Relaxed structures: In3AlP4

Films of In3AlP4 with (010) faces were cut to different thicknesses. Each has the bulk's composition, and bare surfaces. Indices refer to the conventional cell of the ordered crystal (Cm). On the cubic axes of the simpler crystal in which Al and In aren't told apart, (010) is of the type {110}. The in-plane lattice was held at the bulk's, and all atoms relaxed.

In3AlP4 (Cm), relaxed in PBE (Quantum ESPRESSO):
{"group": "Cm", "cell": {"a": 13.685, "b": 4.126, "c": 7.151, "beta": 99.97}, "sites": [["Al", "2a", 0.4995, 0, 0.5004], ["In", "2a", 0.2477, 0, 0.7438], ["In", "2a", 0.2531, 0.5, 0.2563], ["In", "2a", 0.4999, 0.5, 0.0002], ["P", "2a", 0.1763, 0.5, 0.5581], ["P", "2a", 0.1902, 0, 0.0637], ["P", "2a", 0.4387, 0, 0.7961], ["P", "2a", 0.4445, 0.5, 0.3314]]}

The (010) surface of In3AlP4 (Cm), 4.1 Å film, relaxed in PBE (Quantum ESPRESSO):
16
Lattice="7.1506 0.0001 0 -2.3699 13.4783 0 0 0 15.0639" pbc="T T F"
P 6.12 4.277 6.108
P 3.669 7.675 6.298
P 1.365 11.247 6.345
P 1.498 0.889 6.374
In 5.801 6.574 7.139
In 1.033 3.264 7.164
In 3.364 9.988 7.29
Al 1.043 13.368 7.297
In 4.549 3.249 7.774
Al 2.228 6.628 7.767
In -0.152 10.003 7.9
In 4.616 13.314 7.925
P 2.55 4.508 8.719
P 0.313 7.628 8.69
P 4.854 0.936 8.766
P 4.936 11.016 8.956

The (010) surface of In3AlP4 (Cm), 6.2 Å film, relaxed in PBE (Quantum ESPRESSO):
24
Lattice="7.1506 0.0001 0 -2.3699 13.4783 0 0 0 17.1279" pbc="T T F"
P 5.959 4.147 6.217
P 1.357 0.789 6.284
P 1.141 11.129 6.253
P 3.447 7.497 6.393
In 1.108 3.26 6.805
In 5.788 6.599 6.841
In 3.332 9.996 6.808
Al 1.042 13.362 6.948
In 0.238 0.117 8.564
P 4.859 0.875 8.564
In 4.959 3.491 8.564
P 2.557 4.468 8.564
Al 2.567 6.888 8.564
P 0.269 7.668 8.564
In 0.204 10.28 8.564
P 4.899 11.028 8.564
Al 1.042 13.362 10.18
In 1.108 3.26 10.323
In 5.788 6.599 10.287
In 3.332 9.996 10.32
P 3.447 7.497 10.735
P 1.357 0.789 10.844
P 5.959 4.147 10.911
P 1.141 11.129 10.875

The (010) surface of In3AlP4 (Cm), 8.3 Å film, relaxed in PBE (Quantum ESPRESSO):
32
Lattice="7.1506 0.0001 0 -2.3699 13.4783 0 0 0 19.1918" pbc="T T F"
P 5.94 4.147 6.152
P 1.175 11.14 6.229
P 1.347 0.781 6.307
P 3.46 7.504 6.393
In 1.025 3.23 6.913
In 5.756 6.555 6.941
In 3.311 9.975 6.948
Al 0.992 13.32 7.068
In 4.839 3.415 8.371
In 0.148 10.219 8.412
In 0.128 0.072 8.466
Al 2.506 6.831 8.466
P 2.484 4.433 8.607
P 0.238 7.637 8.573
P 4.782 0.836 8.663
P 4.874 10.992 8.659
P 6.059 4.252 10.533
P 3.597 7.576 10.529
P 1.423 0.898 10.619
P 1.299 11.172 10.585
Al 3.691 0.092 10.726
In -1.057 6.811 10.725
In 1.333 3.48 10.779
In 3.654 10.154 10.821
Al 2.177 6.581 12.124
In 4.496 3.236 12.244
In -0.16 9.97 12.279
In 4.571 13.294 12.251
P 4.645 0.765 12.798
P 0.162 7.52 12.885
P 2.36 4.401 12.963
P 4.755 10.886 13.04

The (010) surface of In3AlP4 (Cm), 10.3 Å film, relaxed in PBE (Quantum ESPRESSO):
40
Lattice="7.1506 0.0001 0 -2.3699 13.4783 0 0 0 21.2557" pbc="T T F"
P 5.909 4.117 6.19
P 1.117 11.121 6.233
P 1.325 0.763 6.297
P 3.417 7.465 6.442
In 1.017 3.213 6.874
In 5.729 6.533 6.933
In 3.261 9.951 6.88
Al 0.972 13.312 7.046
In 0.128 0.067 8.488
In 4.856 3.415 8.458
P 2.495 4.429 8.544
Al 2.491 6.824 8.547
In 0.13 10.217 8.458
P 4.854 10.988 8.545
P 4.783 0.829 8.631
P 0.222 7.633 8.55
Al 3.662 0.061 10.628
P 1.391 0.866 10.628
In 1.34 3.453 10.628
P 6.036 4.222 10.628
In -1.104 6.807 10.628
P 3.532 7.543 10.628
In 3.615 10.139 10.628
P 1.24 11.14 10.628
P 4.783 0.829 12.624
P 2.495 4.429 12.712
Al 2.491 6.824 12.709
P 0.222 7.633 12.705
P 4.854 10.988 12.71
In 0.128 0.067 12.767
In 4.856 3.415 12.798
In 0.13 10.217 12.798
Al 0.972 13.312 14.21
In 5.729 6.533 14.323
In 1.017 3.213 14.382
In 3.261 9.951 14.375
P 3.417 7.465 14.813
P 1.325 0.763 14.959
P 1.117 11.121 15.022
P 5.909 4.117 15.066
